Relaxed structures from a DFT study of W on As's site in As2Se3 (C2/m)

They can include metastable forms and reference structures, such as a clean host or a free molecule. Learned potentials proposed many of the starting structures, and made any amorphous part.

A periodic cell (As19Se30W, charge +3), relaxed in r2SCAN+rVV10:
50
Lattice="-0.8078 0 9.4708 6.8407 -9.333 0.0162 6.8407 9.333 0.0162" pbc="T T T"
Se 4.866 -1.74 0.316
Se 11.876 -0.138 0.316
Se 5.03 1.89 0.258
Se 5.059 -5.425 0.414
Se 4.939 5.534 0.391
As 2.49 -1.721 1.23
As 9.4 -3.696 1.335
As 9.464 -0.117 1.288
As 2.485 1.983 1.44
As 9.632 3.605 1.394
Se 7.087 0.037 2.614
Se 7 -3.688 2.791
Se 7.237 -7.507 2.871
Se 7.156 3.73 2.965
Se 10.184 -1.871 3.068
Se 3.383 3.827 3.148
Se 10.364 1.815 3.157
Se 3.43 0.098 3.251
Se 7.18 7.698 3.261
Se 3.538 -3.727 3.393
As 7.956 -1.809 4.059
As 8.124 1.777 4.089
As 8.06 -5.465 4.212
W 1.425 0.073 4.51
As 8.175 5.388 4.496
As 4.612 -5.212 5.003
As 4.662 -1.656 5.381
As 11.776 -0.427 5.372
As 4.96 1.877 5.375
As 4.763 5.475 5.424
Se 6.484 -8.155 6.14
Se 2.617 1.882 6.073
Se 9.325 -3.691 6.202
Se 2.293 -1.657 6.155
Se 9.348 3.756 6.16
Se 9.556 0.023 6.418
Se 5.658 -3.511 6.534
Se 5.719 0.048 6.836
Se 5.764 3.687 6.814
Se 5.718 7.166 6.922
As 10.104 -1.937 8.15
As 3.287 0.142 8.246
As 10.338 1.648 8.198
As 3.305 -3.735 8.31
As 3.309 3.723 8.317
Se 8.076 1.934 9.036
Se 7.734 -1.861 9.147
Se 7.747 -5.703 9.233
Se 0.871 0.05 9.233
Se 7.839 5.666 9.306

A periodic cell (As19Se30W, charge +1), relaxed in r2SCAN+rVV10:
50
Lattice="-0.8078 0 9.4708 6.8407 -9.333 0.0162 6.8407 9.333 0.0162" pbc="T T T"
Se 5.043 -1.708 0.247
Se 11.825 -0.112 0.252
Se 4.963 1.811 0.348
Se 5.079 -5.39 0.378
Se 4.977 5.462 0.412
As 9.482 -3.673 1.335
As 9.526 -0.089 1.291
As 9.652 3.617 1.35
As 2.515 -1.76 1.466
As 2.49 1.93 1.488
Se 7.087 0.035 2.713
Se 7.015 -3.653 2.778
Se 7.158 3.697 2.845
Se 7.166 -7.534 2.941
Se 7.297 7.513 2.989
Se 10.255 -1.859 3.09
Se 10.395 1.806 3.144
Se 3.357 3.784 3.199
Se 3.339 0.09 3.285
Se 3.541 -3.757 3.402
As 8.022 -1.813 4.071
As 8.176 1.835 4.118
As 8.011 -5.444 4.2
As 8.079 5.464 4.303
W 1.306 0.155 4.717
As 4.582 -5.219 5.111
As 12.435 -0.338 5.138
As 4.911 1.878 5.196
As 4.58 -1.646 5.341
As 4.746 5.504 5.393
Se 2.581 1.882 6.013
Se 9.306 -3.726 6.23
Se 2.2 -1.67 6.199
Se 9.351 3.699 6.22
Se 6.519 -8 6.41
Se 5.641 -3.45 6.545
Se 9.347 -0.043 6.458
Se 5.658 0.078 6.709
Se 5.712 3.667 6.714
Se 5.774 7.205 6.817
As 10.051 -1.824 8.002
As 10.181 1.625 8.009
As 3.26 0.042 8.341
As 3.277 -3.667 8.407
As 3.306 3.723 8.373
Se 8.012 1.957 9.09
Se 7.776 -1.906 9.167
Se 7.768 -5.682 9.253
Se 0.854 -0.06 9.396
Se 7.818 5.644 9.362

A periodic cell (As19Se30W, charge +1, atomic moments summing to 1.6 μB), relaxed in r2SCAN+rVV10:
50
Lattice="-0.8078 0 9.4708 6.8407 -9.333 0.0162 6.8407 9.333 0.0162" pbc="T T T"
Se 5.075 -5.556 0.308
Se 4.949 -1.831 0.266
Se 11.896 0.004 0.319
Se 4.952 1.84 0.265
Se 5.077 5.565 0.306
As 2.648 -1.878 1.279
As 9.551 0.003 1.308
As 2.65 1.888 1.281
As 9.536 -3.705 1.371
As 9.533 3.714 1.373
Se 7.129 -3.726 2.676
Se 7.113 0.003 2.656
Se 7.125 3.732 2.676
Se 7.165 -7.595 3.041
Se 7.163 7.603 3.045
Se 3.461 -3.747 3.181
Se 10.287 -1.86 3.221
Se 3.472 0.003 3.171
Se 10.283 1.866 3.22
Se 3.464 3.754 3.181
As 8.084 -5.534 4.128
As 8.039 -1.839 4.056
As 8.036 1.846 4.055
As 8.081 5.539 4.128
W 1.496 0.005 4.397
As 4.806 -1.864 5.327
As 4.806 1.868 5.326
As 4.818 -5.609 5.382
As 11.616 0.003 5.428
As 4.816 5.614 5.381
Se 2.449 -1.77 6.104
Se 2.451 1.778 6.105
Se 9.437 -3.698 6.306
Se 9.436 3.703 6.305
Se 9.401 0.004 6.38
Se 5.746 -3.673 6.706
Se 5.749 0.002 6.684
Se 5.745 3.677 6.705
Se 5.801 -7.48 6.755
Se 5.8 7.489 6.754
As 3.287 0.002 8.146
As 3.339 -3.833 8.224
As 10.202 -1.834 8.184
As 10.201 1.84 8.185
As 3.344 3.837 8.226
Se 7.844 -5.557 9.225
Se 7.871 -1.854 9.191
Se 0.978 0.004 9.172
Se 7.871 1.859 9.191
Se 7.842 5.561 9.223

A periodic cell (As19Se30W, charge -1), relaxed in r2SCAN+rVV10:
50
Lattice="-0.8078 0 9.4708 6.8407 -9.333 0.0162 6.8407 9.333 0.0162" pbc="T T T"
Se 5.075 -5.402 0.331
Se 4.994 -1.742 0.302
Se 11.853 -0.075 0.273
Se 4.897 1.831 0.367
Se 4.971 5.474 0.403
As 9.466 -3.673 1.317
As 9.582 -0.056 1.304
As 9.627 3.706 1.34
As 2.484 1.881 1.475
As 2.531 -1.811 1.584
Se 6.99 -3.598 2.678
Se 7.094 0.076 2.697
Se 7.186 3.713 2.809
Se 7.1 -7.497 2.903
Se 10.245 -1.862 3.109
Se 7.264 7.596 3.064
Se 3.305 0.09 3.227
Se 10.412 1.803 3.153
Se 3.304 3.794 3.197
Se 3.556 -3.721 3.284
As 7.995 -1.786 4.023
As 7.905 -5.432 4.073
As 8.207 1.86 4.102
As 8.21 5.455 4.277
W 1.202 0.205 4.669
As 12.429 -0.409 5.133
As 4.791 -5.342 5.274
As 4.87 1.864 5.283
As 4.626 -1.698 5.399
As 4.798 5.477 5.443
Se 2.228 -1.669 6.149
Se 2.566 1.882 6.057
Se 9.355 -3.709 6.245
Se 9.476 3.678 6.19
Se 6.44 -7.991 6.38
Se 9.323 -0.041 6.454
Se 5.659 -3.533 6.663
Se 5.752 3.611 6.741
Se 5.639 0.031 6.754
Se 5.803 7.14 6.884
As 10.059 -1.832 7.997
As 10.163 1.634 8.002
As 3.196 0.042 8.343
As 3.295 -3.648 8.39
As 3.261 3.746 8.356
Se 8.006 1.94 9.1
Se 7.753 -5.603 9.2
Se 7.79 -1.878 9.155
Se 7.805 5.593 9.343
Se 0.865 -0.034 9.361

A periodic cell (As19Se30W, charge -1, atomic moments summing to 1.7 μB), relaxed in r2SCAN+rVV10:
50
Lattice="-0.8078 0 9.4708 6.8407 -9.333 0.0162 6.8407 9.333 0.0162" pbc="T T T"
Se 5.048 -1.752 0.243
Se 5.075 -5.392 0.345
Se 11.824 -0.071 0.294
Se 4.983 1.836 0.338
Se 4.992 5.474 0.421
As 9.481 -3.692 1.331
As 9.536 -0.088 1.309
As 9.628 3.671 1.333
As 2.561 -1.718 1.504
As 2.531 1.893 1.496
Se 7.002 -3.652 2.709
Se 7.064 0.047 2.706
Se 7.168 3.713 2.822
Se 7.134 -7.468 2.887
Se 7.294 7.552 2.982
Se 10.23 -1.849 3.111
Se 10.381 1.773 3.162
Se 3.343 3.81 3.231
Se 3.38 0.057 3.268
Se 3.539 -3.738 3.375
As 7.975 -1.809 4.035
As 7.947 -5.467 4.138
As 8.178 1.861 4.123
As 8.104 5.504 4.294
W 1.22 0.195 4.671
As 4.609 -5.298 5.118
As 12.458 -0.414 5.197
As 4.85 1.876 5.25
As 4.59 -1.704 5.308
As 4.815 5.511 5.466
Se 2.558 1.896 6.072
Se 2.25 -1.679 6.177
Se 9.353 3.672 6.192
Se 9.372 -3.69 6.251
Se 6.374 -7.904 6.365
Se 9.316 -0.049 6.476
Se 5.62 -3.564 6.565
Se 5.623 0.052 6.723
Se 5.754 3.635 6.73
Se 5.843 7.167 6.942
As 10.063 -1.832 8.02
As 10.168 1.626 8.005
As 3.29 0.045 8.294
As 3.292 -3.646 8.373
As 3.311 3.723 8.379
Se 7.999 1.956 9.099
Se 7.786 -5.648 9.23
Se 7.784 -1.913 9.154
Se 0.884 -0.035 9.374
Se 7.824 5.611 9.365

A periodic cell (As19Se30W, charge -3), relaxed in r2SCAN+rVV10:
50
Lattice="-0.8078 0 9.4708 6.8407 -9.333 0.0162 6.8407 9.333 0.0162" pbc="T T T"
Se 5.24 -5.491 0.113
Se 5.031 1.84 0.15
Se 4.975 5.57 0.23
Se 11.896 -0.078 0.261
Se 5.07 -1.954 0.463
As 2.599 1.852 1.092
As 2.728 -1.911 1.258
As 9.636 -0.237 1.453
As 9.46 3.782 1.487
As 9.255 -3.727 1.75
Se 7.152 -7.763 2.504
Se 7.21 3.615 2.621
Se 6.989 -3.582 2.834
Se 7.09 0.071 2.875
Se 10.4 -1.994 3.065
Se 3.352 3.695 3.139
Se 3.548 0.168 3.23
Se 10.628 1.891 3.204
Se 7.241 7.78 3.217
Se 3.499 -3.597 3.378
As 8.088 -6.399 4.203
As 7.564 -1.846 4.336
As 7.824 1.963 4.266
W 1.583 0.353 4.405
As 8.248 5.988 4.552
As 4.616 -5.94 4.871
As 5.417 2.017 5.189
As 5.208 -1.761 5.338
As 11.348 -0.174 5.271
As 4.616 5.563 5.39
Se 2.034 -1.498 6.048
Se 5.883 -7.771 6.238
Se 9.212 -3.794 6.349
Se 9.516 3.719 6.261
Se 9.235 0.028 6.365
Se 2.558 1.712 6.351
Se 5.946 0.206 6.731
Se 5.832 3.878 6.72
Se 5.556 7.364 6.74
Se 5.838 -3.464 6.881
As 3.438 0.138 8.066
As 3.683 -3.676 8.184
As 10.067 -1.893 8.213
As 10.226 1.935 8.17
As 3.24 3.903 8.206
Se 7.765 -5.719 9.116
Se 1.067 -0.07 9.084
Se 8.016 2.076 9.195
Se 7.75 -1.698 9.32
Se 7.81 5.651 9.412

A periodic cell (As19Se30W, charge -3, atomic moments summing to 1.6 μB), relaxed in r2SCAN+rVV10:
50
Lattice="-0.8078 0 9.4708 6.8407 -9.333 0.0162 6.8407 9.333 0.0162" pbc="T T T"
Se 4.955 -1.848 0.233
Se 11.816 0.008 0.222
Se 4.88 1.854 0.249
Se 5.1 5.51 0.34
Se 5.032 -5.504 0.369
As 9.5 -0.003 1.24
As 2.551 1.889 1.224
As 9.566 3.664 1.408
As 2.668 -1.793 1.478
As 9.766 -3.544 1.587
Se 7.057 -3.689 2.812
Se 7.01 -0.008 2.804
Se 7.103 3.686 2.779
Se 7.172 -7.548 3.004
Se 7.25 7.54 2.964
Se 3.506 0.014 3.077
Se 10.576 -1.851 3.193
Se 10.309 1.818 3.227
Se 3.474 -3.769 3.264
Se 3.444 3.723 3.296
As 8.082 1.842 4.118
As 8.031 -5.53 4.168
As 8.087 5.525 4.173
As 7.613 -1.847 4.336
W 1.496 -0.057 4.557
As 4.491 5.825 5.059
As 12.663 0.109 5.226
As 5.225 -1.88 5.265
As 4.76 -5.619 5.392
As 4.808 1.9 5.409
Se 2.415 1.737 6.131
Se 9.242 -3.65 6.249
Se 2.263 -1.705 6.151
Se 9.354 3.675 6.245
Se 9.356 0.001 6.387
Se 5.657 7.437 6.647
Se 5.805 -3.784 6.715
Se 5.683 3.663 6.674
Se 5.704 -0.034 6.797
Se 5.779 -7.374 6.883
As 10.102 -1.735 7.937
As 10.1 1.702 7.97
As 3.187 -0.095 8.06
As 3.265 -3.791 8.336
As 3.328 3.809 8.296
Se 7.818 -5.57 9.248
Se 0.897 -0.054 9.238
Se 7.855 -1.898 9.279
Se 7.787 1.841 9.287
Se 7.815 5.487 9.25

A periodic cell (As19Se30W, charge -2, atomic moments summing to 0.8 μB), relaxed in r2SCAN+rVV10:
50
Lattice="-0.8078 0 9.4708 6.8407 -9.333 0.0162 6.8407 9.333 0.0162" pbc="T T T"
Se 5.218 -5.414 0.192
Se 11.938 -0.089 0.285
Se 5.042 1.865 0.267
Se 4.977 5.529 0.302
Se 5.129 -1.81 0.472
As 2.553 1.941 1.215
As 2.751 -1.725 1.335
As 9.446 3.766 1.283
As 9.622 -0.246 1.436
As 9.23 -3.692 1.687
Se 7.033 -7.691 2.477
Se 7.245 3.642 2.505
Se 7.131 0.102 2.746
Se 6.926 -3.539 2.77
Se 10.332 -1.99 3.049
Se 7.243 7.741 3.133
Se 3.453 0.185 3.17
Se 3.246 3.683 3.156
Se 10.38 1.892 3.377
Se 3.571 -3.586 3.456
As 8.068 1.972 4.045
As 7.968 -6.387 4.234
As 7.48 -1.795 4.27
W 1.409 0.368 4.471
As 8.198 6.053 4.574
As 4.451 -5.339 4.95
As 5.135 -1.665 5.264
As 11.587 -0.303 5.286
As 5.058 1.878 5.403
As 4.64 5.472 5.406
Se 2.028 -1.486 6.048
Se 6.304 -8.049 6.114
Se 2.769 1.74 6.283
Se 9.237 -3.795 6.363
Se 9.46 0.042 6.395
Se 9.413 3.833 6.365
Se 5.734 -3.552 6.622
Se 6.009 0.122 6.818
Se 5.788 3.759 6.751
Se 5.628 7.213 6.771
As 3.519 -3.713 8.219
As 10.097 -1.963 8.2
As 10.36 1.794 8.201
As 3.545 0.048 8.298
As 3.236 3.868 8.262
Se 7.739 -5.719 9.082
Se 1.097 -0.124 9.139
Se 8.1 2.005 9.071
Se 7.774 -1.747 9.26
Se 7.886 5.628 9.316

A periodic cell (As19Se30W, atomic moments summing to 0.8 μB), relaxed in r2SCAN+rVV10:
50
Lattice="-0.8078 0 9.4708 6.8407 -9.333 0.0162 6.8407 9.333 0.0162" pbc="T T T"
Se 5.051 -1.742 0.262
Se 11.821 -0.096 0.273
Se 5.083 -5.403 0.37
Se 4.958 1.841 0.367
Se 4.972 5.487 0.417
As 9.468 -3.689 1.335
As 9.526 -0.091 1.298
As 9.649 3.634 1.344
As 2.531 -1.744 1.461
As 2.524 1.912 1.506
Se 6.996 -3.651 2.748
Se 7.076 0.042 2.72
Se 7.164 3.709 2.829
Se 7.131 -7.511 2.915
Se 7.289 7.53 2.973
Se 10.231 -1.854 3.104
Se 10.389 1.806 3.166
Se 3.337 3.799 3.208
Se 3.323 0.093 3.268
Se 3.539 -3.733 3.397
As 7.959 -5.476 4.144
As 7.995 -1.815 4.066
As 8.172 1.848 4.122
As 8.066 5.496 4.284
W 1.253 0.169 4.713
As 4.566 -5.238 5.101
As 12.442 -0.379 5.163
As 4.894 1.858 5.275
As 4.615 -1.647 5.37
As 4.78 5.501 5.44
Se 2.59 1.898 6.072
Se 9.338 -3.715 6.242
Se 2.245 -1.675 6.198
Se 9.345 3.698 6.222
Se 6.495 -7.979 6.392
Se 9.344 -0.037 6.466
Se 5.625 -3.487 6.57
Se 5.734 3.649 6.749
Se 5.669 0.054 6.797
Se 5.799 7.194 6.881
As 10.055 -1.831 8.009
As 10.179 1.63 8.014
As 3.294 0.05 8.316
As 3.293 -3.661 8.405
As 3.292 3.74 8.379
Se 8.009 1.966 9.092
Se 7.771 -5.643 9.239
Se 7.774 -1.892 9.168
Se 0.879 -0.043 9.379
Se 7.818 5.625 9.365

A periodic cell (As19Se30W, charge +2, atomic moments summing to 0.8 μB), relaxed in r2SCAN+rVV10:
50
Lattice="-0.8078 0 9.4708 6.8407 -9.333 0.0162 6.8407 9.333 0.0162" pbc="T T T"
Se 4.902 -1.746 0.348
Se 4.999 1.9 0.282
Se 5.106 -5.471 0.407
Se 11.871 -0.133 0.362
Se 4.94 5.535 0.417
As 2.567 -1.749 1.197
As 9.406 -3.708 1.342
As 9.515 -0.101 1.314
As 2.523 1.976 1.402
As 9.636 3.646 1.41
Se 6.962 -3.672 2.732
Se 7.068 0.059 2.665
Se 7.187 -7.544 2.825
Se 7.136 3.764 2.801
Se 10.174 -1.897 3.104
Se 3.392 0.121 3.25
Se 10.319 1.831 3.228
Se 3.318 3.799 3.174
Se 7.168 7.639 3.23
Se 3.487 -3.726 3.404
As 7.932 -5.514 4.098
As 7.949 -1.829 4.055
As 8.062 1.842 4.087
As 8.046 5.502 4.345
W 1.401 0.096 4.531
As 4.593 -5.217 5.069
As 4.682 -1.652 5.383
As 11.766 -0.395 5.38
As 4.954 1.873 5.417
As 4.787 5.477 5.471
Se 2.622 1.883 6.135
Se 6.481 -8.125 6.168
Se 2.332 -1.68 6.182
Se 9.353 -3.711 6.251
Se 9.442 3.733 6.345
Se 9.568 0.028 6.439
Se 5.683 -3.495 6.569
Se 5.756 0.033 6.854
Se 5.759 3.67 6.857
Se 5.742 7.2 6.918
As 10.11 -1.922 8.153
As 3.306 0.13 8.231
As 10.387 1.721 8.236
As 3.338 -3.808 8.275
As 3.303 3.764 8.322
Se 8.113 1.935 9.063
Se 7.749 -5.655 9.219
Se 7.758 -1.851 9.164
Se 0.912 0.033 9.203
Se 7.867 5.611 9.284

A periodic cell (As19Se30W, charge +4, atomic moments summing to 0.7 μB), relaxed in r2SCAN+rVV10:
50
Lattice="-0.8078 0 9.4708 6.8407 -9.333 0.0162 6.8407 9.333 0.0162" pbc="T T T"
Se 4.824 -1.712 0.248
Se 11.892 -0.145 0.323
Se 4.926 1.901 0.28
Se 5.055 -5.44 0.411
Se 4.932 5.555 0.377
As 2.483 -1.75 1.128
As 9.394 -3.689 1.334
As 9.487 -0.096 1.325
As 2.51 2.008 1.413
As 9.623 3.616 1.403
Se 7.107 0.05 2.609
Se 7.009 -3.694 2.808
Se 7.225 -7.531 2.94
Se 7.13 3.737 2.947
Se 10.2 -1.902 3.111
Se 3.417 3.793 3.106
Se 3.421 0.099 3.201
Se 10.362 1.835 3.157
Se 7.167 7.671 3.251
Se 3.527 -3.723 3.393
As 7.963 -1.805 4.06
As 8.117 1.797 4.096
As 8.11 -5.439 4.227
W 1.448 0.06 4.466
As 8.139 5.408 4.46
As 4.608 -5.203 5.025
As 4.717 -1.656 5.394
As 11.757 -0.423 5.408
As 4.998 1.859 5.4
As 4.763 5.449 5.445
Se 2.629 1.888 6.044
Se 6.548 -8.205 6.185
Se 9.319 -3.713 6.219
Se 2.347 -1.672 6.157
Se 9.357 3.753 6.204
Se 9.568 0.037 6.423
Se 5.671 -3.519 6.572
Se 5.728 0.047 6.895
Se 5.729 3.665 6.867
Se 5.74 7.152 6.894
As 10.105 -1.911 8.188
As 3.236 0.148 8.183
As 10.348 1.685 8.235
As 3.285 -3.784 8.263
As 3.262 3.774 8.289
Se 8.085 1.907 9.075
Se 7.722 -5.655 9.243
Se 7.754 -1.847 9.164
Se 0.842 0.064 9.157
Se 7.817 5.634 9.253

A periodic cell (As19Se30W, charge -4, atomic moments summing to 0.8 μB), relaxed in r2SCAN+rVV10:
50
Lattice="-0.8078 0 9.4708 6.8407 -9.333 0.0162 6.8407 9.333 0.0162" pbc="T T T"
Se 5.249 -5.496 0.109
Se 5.101 1.873 0.142
Se 4.993 5.576 0.224
Se 11.909 -0.094 0.254
Se 5.068 -1.945 0.458
As 2.629 1.851 1.17
As 2.74 -1.887 1.299
As 9.636 -0.237 1.448
As 9.468 3.788 1.485
As 9.263 -3.735 1.757
Se 7.183 -7.754 2.456
Se 7.217 3.641 2.631
Se 6.992 -3.581 2.827
Se 7.088 0.084 2.853
Se 10.412 -1.98 3.067
Se 3.548 0.161 3.222
Se 10.67 1.896 3.217
Se 3.349 3.706 3.159
Se 7.226 7.775 3.243
Se 3.536 -3.592 3.372
As 8.069 -6.435 4.226
As 7.563 -1.837 4.321
As 7.821 1.969 4.251
W 1.552 0.357 4.445
As 8.291 6.02 4.588
As 4.624 -5.941 4.877
As 5.421 2.02 5.165
As 5.195 -1.749 5.303
As 11.347 -0.162 5.269
As 4.573 5.575 5.377
Se 2.056 -1.533 6.112
Se 5.862 -7.766 6.287
Se 9.182 -3.779 6.344
Se 9.522 3.727 6.265
Se 9.231 0.037 6.351
Se 2.561 1.721 6.362
Se 5.953 0.209 6.702
Se 5.851 3.899 6.67
Se 5.539 7.365 6.733
Se 5.821 -3.449 6.861
As 3.444 0.161 8.097
As 3.673 -3.666 8.17
As 10.065 -1.917 8.191
As 10.238 1.919 8.184
As 3.235 3.874 8.246
Se 7.767 -5.7 9.139
Se 1.08 -0.043 9.112
Se 8.015 2.081 9.193
Se 7.745 -1.693 9.316
Se 7.822 5.656 9.435

A periodic cell (As19Se30W, charge +3), relaxed in r2SCAN+rVV10:
50
Lattice="-0.8078 0 9.4708 6.8407 -9.333 0.0162 6.8407 9.333 0.0162" pbc="T T T"
Se 5.073 -1.766 0.171
Se 5.074 1.769 0.168
Se 5.007 -5.625 0.315
Se 11.848 -0.002 0.349
Se 5.014 5.623 0.306
As 9.51 -3.643 1.285
As 9.518 0.001 1.346
As 9.505 3.642 1.284
As 2.783 -2 1.403
As 2.776 2.003 1.398
Se 7.192 -7.456 2.685
Se 7.019 -3.758 2.678
Se 6.995 -0.003 2.667
Se 7.012 3.755 2.672
Se 7.185 7.454 2.684
Se 3.413 -3.706 3.205
Se 10.207 -1.881 3.235
Se 10.199 1.881 3.23
Se 3.418 3.697 3.208
Se 3.493 -0.006 3.278
As 7.94 -1.876 4.043
As 7.93 1.872 4.037
As 7.99 -5.582 4.119
As 1.266 -0.003 4.107
As 7.981 5.58 4.112
As 4.867 -5.623 5.43
As 4.814 -1.906 5.367
As 11.688 0.005 5.421
As 4.818 1.902 5.371
As 4.861 5.628 5.42
Se 9.432 -3.759 6.323
Se 9.45 0.003 6.304
Se 9.434 3.76 6.329
Se 2.616 -1.8 6.416
Se 2.616 1.794 6.411
Se 5.824 -7.479 6.791
Se 5.807 -3.747 6.757
Se 5.64 -0.005 6.817
Se 5.802 3.75 6.755
Se 5.823 7.482 6.782
As 3.33 -3.859 8.149
As 3.337 3.853 8.144
As 10.205 -1.802 8.182
W 3.361 0.001 8.184
As 10.205 1.803 8.184
Se 7.873 -5.606 9.231
Se 7.86 -1.858 9.169
Se 1.221 -0.002 9.16
Se 7.858 1.848 9.168
Se 7.871 5.607 9.226

A periodic cell (As19Se30W, charge +1, atomic moments summing to 1.7 μB), relaxed in r2SCAN+rVV10:
50
Lattice="-0.8078 0 9.4708 6.8407 -9.333 0.0162 6.8407 9.333 0.0162" pbc="T T T"
Se 5.046 -1.784 0.201
Se 5.05 1.784 0.196
Se 5.021 -5.614 0.334
Se 5.026 5.613 0.329
Se 11.826 0 0.363
As 9.532 -3.704 1.323
As 2.757 -1.871 1.342
As 9.526 0.002 1.337
As 2.761 1.876 1.337
As 9.528 3.707 1.324
Se 7.124 -7.478 2.735
Se 7.019 -3.773 2.673
Se 6.973 -0.002 2.67
Se 7.015 3.772 2.673
Se 7.121 7.479 2.738
Se 10.181 -1.858 3.235
Se 10.177 1.855 3.229
Se 3.457 -3.757 3.276
Se 3.495 -0.003 3.279
Se 3.462 3.749 3.273
As 7.912 -1.884 4.03
As 7.908 1.88 4.029
As 8.04 -5.605 4.102
As 1.248 0 4.093
As 8.036 5.602 4.104
As 4.845 -1.949 5.305
As 4.848 1.944 5.305
As 4.821 -5.626 5.405
As 11.664 0.001 5.443
As 4.821 5.626 5.399
Se 9.436 -3.73 6.344
Se 9.423 0.001 6.346
Se 9.434 3.728 6.347
Se 2.66 -1.798 6.397
Se 2.664 1.798 6.395
Se 5.82 -3.759 6.718
Se 5.822 3.757 6.716
Se 5.796 -7.487 6.783
Se 5.647 -0.003 6.76
Se 5.798 7.488 6.778
W 3.422 -0.001 8.051
As 3.375 -3.819 8.202
As 10.174 -1.831 8.177
As 10.172 1.831 8.175
As 3.38 3.819 8.194
Se 7.906 -5.644 9.214
Se 7.856 -1.895 9.179
Se 1.184 -0.003 9.223
Se 7.854 1.887 9.181
Se 7.902 5.643 9.213

A periodic cell (As19Se30W, charge -1), relaxed in r2SCAN+rVV10:
50
Lattice="-0.8078 0 9.4708 6.8407 -9.333 0.0162 6.8407 9.333 0.0162" pbc="T T T"
Se 5.073 -1.861 0.149
Se 5.072 1.678 0.1
Se 5.017 -5.616 0.298
Se 11.789 -0.043 0.341
Se 4.99 5.592 0.309
As 2.838 1.702 1.196
As 9.522 -3.794 1.294
As 2.791 -1.881 1.265
As 9.459 -0.001 1.318
As 9.508 3.788 1.385
Se 7.112 -7.548 2.702
Se 7.007 -3.81 2.667
Se 6.972 -0.025 2.662
Se 7.047 3.793 2.653
Se 7.124 7.503 2.77
Se 3.484 -3.73 3.198
Se 10.16 -1.891 3.209
Se 3.535 -0.04 3.169
Se 3.463 3.719 3.183
Se 10.193 1.826 3.25
As 8.054 -5.666 4.032
As 7.912 -1.926 4.033
As 7.911 1.872 3.985
As 1.308 0 4.068
As 8.12 5.662 4.114
As 4.685 5.72 5.29
As 11.572 0.022 5.385
As 5.107 2.153 5.356
As 4.911 -5.611 5.47
As 4.688 -1.374 5.938
Se 9.323 -3.766 6.321
Se 9.341 -0.005 6.324
Se 2.84 1.753 6.293
Se 9.456 3.682 6.309
Se 2.218 -1.9 6.541
Se 5.861 4.023 6.679
Se 5.673 7.498 6.706
Se 5.775 -7.591 6.78
Se 5.762 -3.907 6.887
Se 6.023 0.523 6.937
W 3.636 -0.21 7.784
As 3.381 -3.875 8.12
As 10.087 -1.846 8.139
As 3.366 3.766 8.147
As 10.146 1.823 8.218
Se 1.304 -0.059 9.032
Se 7.921 -5.676 9.126
Se 7.795 -1.891 9.175
Se 7.824 1.885 9.218
Se 7.844 5.548 9.251

A periodic cell (As19Se30W, charge -1, atomic moments summing to 1.7 μB), relaxed in r2SCAN+rVV10:
50
Lattice="-0.8078 0 9.4708 6.8407 -9.333 0.0162 6.8407 9.333 0.0162" pbc="T T T"
Se 5.099 1.691 0.104
Se 5.069 -1.899 0.174
Se 11.786 -0.025 0.342
Se 4.983 5.611 0.307
Se 4.977 -5.631 0.359
As 2.778 -1.873 1.245
As 2.865 1.723 1.202
As 9.513 -3.787 1.281
As 9.452 -0.019 1.322
As 9.49 3.75 1.411
Se 7.141 -7.492 2.668
Se 7.015 -3.806 2.707
Se 6.994 -0.027 2.698
Se 7.019 3.77 2.656
Se 7.102 7.506 2.72
Se 3.443 -3.741 3.175
Se 10.183 -1.877 3.194
Se 3.512 -0.042 3.166
Se 10.196 1.849 3.237
Se 3.49 3.745 3.151
As 8.088 -5.662 4.034
As 1.274 0.007 4.037
As 7.928 1.865 4.022
As 8.046 5.639 4.05
As 7.948 -1.917 4.059
As 4.744 5.752 5.316
As 11.617 0.059 5.404
As 5.092 2.101 5.38
As 4.825 -5.57 5.469
As 4.663 -1.724 5.942
Se 9.372 -3.741 6.303
Se 9.379 0.011 6.294
Se 2.832 1.742 6.276
Se 9.397 3.693 6.301
Se 2.317 -1.94 6.404
Se 5.862 4.022 6.674
Se 5.721 7.548 6.748
Se 5.784 -7.487 6.771
Se 6.034 0.55 6.929
Se 5.716 -3.847 6.975
W 3.678 -0.204 7.781
As 3.39 3.741 8.138
As 3.28 -3.898 8.227
As 10.103 -1.847 8.15
As 10.116 1.831 8.229
Se 1.35 -0.049 9.001
Se 7.934 -5.675 9.111
Se 7.799 -1.876 9.156
Se 7.82 1.882 9.222
Se 7.789 5.558 9.256

A periodic cell (As19Se30W, charge -3), relaxed in r2SCAN+rVV10:
50
Lattice="-0.8078 0 9.4708 6.8407 -9.333 0.0162 6.8407 9.333 0.0162" pbc="T T T"
Se 5.07 -1.683 0.072
Se 5.1 1.842 0.116
Se 4.91 -5.587 0.25
Se 11.808 0.097 0.294
Se 5.081 5.627 0.288
As 2.835 1.926 1.203
As 9.433 3.767 1.198
As 2.876 -1.675 1.297
As 9.656 -3.72 1.46
As 9.581 -0.189 1.562
Se 7.078 -3.841 2.651
Se 7.252 7.591 2.745
Se 7.192 -7.485 2.813
Se 7.005 -0.119 2.779
Se 7.022 3.787 2.773
Se 3.552 -3.719 3.135
Se 10.463 -1.841 3.08
Se 3.637 0.027 3.215
Se 3.577 3.762 3.244
Se 10.169 1.878 3.252
As 8.186 -5.652 4.123
As 1.419 0.033 4.136
As 7.942 1.92 4.105
As 8.196 5.715 4.071
As 7.61 -2.011 4.19
As 5.294 -2.185 5.198
As 4.659 -5.721 5.273
As 11.464 0.002 5.356
As 4.908 5.636 5.444
As 4.648 1.299 5.925
Se 9.438 -3.676 6.344
Se 9.276 3.804 6.253
Se 2.594 -1.717 6.434
Se 9.238 -0.021 6.351
Se 2.193 1.936 6.494
Se 5.885 -4.053 6.632
Se 5.629 -7.511 6.656
Se 5.751 7.641 6.719
Se 5.828 3.978 6.825
Se 5.97 -0.585 6.917
W 3.575 0.136 7.736
As 3.276 -3.663 8.091
As 3.441 3.881 8.096
As 10.145 -1.804 8.212
As 9.994 1.842 8.179
Se 1.284 0.095 9.1
Se 7.745 1.963 9.146
Se 7.923 -5.568 9.244
Se 7.882 5.718 9.164
Se 7.871 -1.916 9.268
